Relaxed structures: FeAsS

One point defect at a time was put into FeAsS: Fe-on-S antisite; As vacancy. The perfect cell has 36 atoms. Its lattice was held, and the atoms relaxed.

A neutral Fe-on-S antisite in FeAsS (P21/c), 36-atom cell, spin-polarized, relaxed in PBEsol:
36
Lattice="5.6553 5.5867 -0.0245 2.118 -5.5867 -5.268 -3.5373 5.5867 -5.2435" pbc="T T T"
As 0.322 0.745 -9.83
Fe 2.403 5.639 -8.977
S 4.401 4.848 -8.849
As 1.451 3.531 -8.58
As 4.896 2.046 -7.256
As -0.689 2.023 -7.233
S 1.939 6.331 -6.975
Fe 3.964 -0.065 -6.865
Fe 3.933 5.537 -6.851
Fe 1.826 0.698 -6.825
Fe 1.354 -2.874 -6.335
Fe 1.368 2.767 -6.323
Fe 1.371 8.322 -6.331
S 3.358 -2.05 -6.217
S -2.287 3.537 -6.179
S 3.366 3.553 -6.213
As 0.36 -0.775 -5.914
As 0.383 4.864 -5.93
As 3.8 0.736 -4.654
As 3.855 6.341 -4.612
S 6.534 2.042 -4.359
S 0.886 2.062 -4.329
S 0.891 7.652 -4.322
Fe 2.886 -2.739 -4.216
Fe 2.893 2.852 -4.217
Fe 2.891 8.449 -4.203
Fe 0.289 0.058 -3.683
Fe 0.3 5.671 -3.681
S 2.287 -0.752 -3.568
S 2.307 4.852 -3.592
As 4.989 3.533 -3.319
As -0.67 3.564 -3.275
As 2.797 2.051 -1.974
S -0.177 0.733 -1.69
Fe 1.831 -0.051 -1.574
As 3.937 4.829 -0.693

A neutral As vacancy in FeAsS (P21/c), 36-atom cell, spin-polarized, relaxed in PBEsol:
35
Lattice="5.6553 5.5867 -0.0245 2.118 -5.5867 -5.268 -3.5373 5.5867 -5.2435" pbc="T T T"
As 0.335 0.751 -9.848
Fe 2.478 5.726 -8.961
S 4.45 4.858 -8.841
As -0.745 2.059 -7.21
As 4.892 2.055 -7.245
S 1.934 0.728 -6.96
S 1.946 6.349 -6.967
Fe 3.941 5.543 -6.856
Fe 3.942 -0.056 -6.842
Fe 1.352 -2.853 -6.331
Fe 1.299 2.708 -6.306
S 3.294 3.525 -6.271
Fe 1.342 8.331 -6.324
S 3.37 -2.059 -6.173
S -2.313 3.541 -6.179
As 0.386 4.83 -5.954
As 0.381 -0.758 -5.942
As 3.875 0.737 -4.599
As 3.849 6.322 -4.606
S 6.554 2.057 -4.361
S 0.883 2.034 -4.34
S 0.85 7.676 -4.314
Fe 2.854 -2.764 -4.172
Fe 2.887 2.841 -4.218
Fe 2.877 8.433 -4.211
Fe 0.31 0.042 -3.698
Fe 0.301 5.642 -3.701
S 2.296 4.839 -3.579
S 2.326 -0.763 -3.544
As -0.665 3.526 -3.307
As 4.969 3.538 -3.323
As 2.784 2.053 -1.966
S -0.177 0.735 -1.697
Fe 1.823 -0.053 -1.565
As 3.92 4.853 -0.671
